Cu5Au3In (Imm2)

This crystal was modelled from Cu8In (I4/mmm) by replacing 37.5% of the Cu by Au in an ordered pattern.

How was it computed?
We optimised the atoms and lattice with plane-wave r2SCAN in our DFT code, keeping the symmetry. For comparison we relaxed it with the hybrid HISS (our DFT code), the machine-learned potential PET-MAD-S 1.6 and SOGGA (VASP).

Computing times, on virtual CPUs of a shared AMD EPYC server
Method | k-points | One run
r2SCAN (our DFT code) | 9×9×9 | 4.6 min on 1 CPU
SOGGA (VASP) | 9×9×9 | not given
HISS (our DFT code) | 9×9×9 | 2.5 min on 16 CPUs
PET-MAD-S 1.6 | n/a | under 1 s on 1 CPU
One run is the wall time to compute the 9-atom cell from scratch, at fixed geometry with those k-points, plus any analysis of its bands, orbitals and charges, which differs between methods.

r2SCAN: This metal's shear constants change too much with the k-mesh or smearing to give. HISS tends to make a metal's bands too wide and its moments too large, so a GGA is often nearer to measurement. HISS is a doubly range-separated hybrid on PBE, with exact exchange only at middle range. SOGGA is a GGA for solids, which keeps the gradient expansion to second order. The density of states is a broadened average over interpolated bands, and can be 20% or more from the value at the Fermi level itself.

Where are the atoms?
The crystal is orthorhombic (Imm2). Its primitive cell in extended XYZ format, in Å:
9
Lattice="-4.2593 4.1984 1.8434 4.2593 -4.1984 1.8434 4.2593 4.1984 -1.8434" pbc="T T T"
Au 2.797 2.751 0
Au 5.721 2.751 0
Au 0 2.853 0
Cu 1.55 1.367 1.843
Cu 2.71 5.566 0
Cu 2.901 0.059 0
Cu 5.618 0.059 0
Cu 0 5.502 0
In 0 0.084 0

What is known of its stability?
At 0 K, PBEsol in our DFT code finds no imaginary vibration at the zone centre. Its r2SCAN energy of mixing from Cu8In and Au8In in the I4/mmm structure is −27 meV/atom.

What does the calculation predict?
Property | Method and value
Formation energy (eV/atom) | r2SCAN gives −0.037, PET-MAD-S 1.6 gives −0.023, SOGGA gives −0.047
Volume per atom (Å³) | r2SCAN gives 14.65, HISS gives 14.91, PET-MAD-S 1.6 gives 14.68, SOGGA gives 14.18
Bulk modulus (GPa) | r2SCAN gives 140, PET-MAD-S 1.6 gives 121
Density of states within 0.4 eV of E_F (states/eV per atom) | r2SCAN gives 0.30, HISS gives 0.24, SOGGA gives 0.32

It has no band gap in r2SCAN. It has none in HISS either.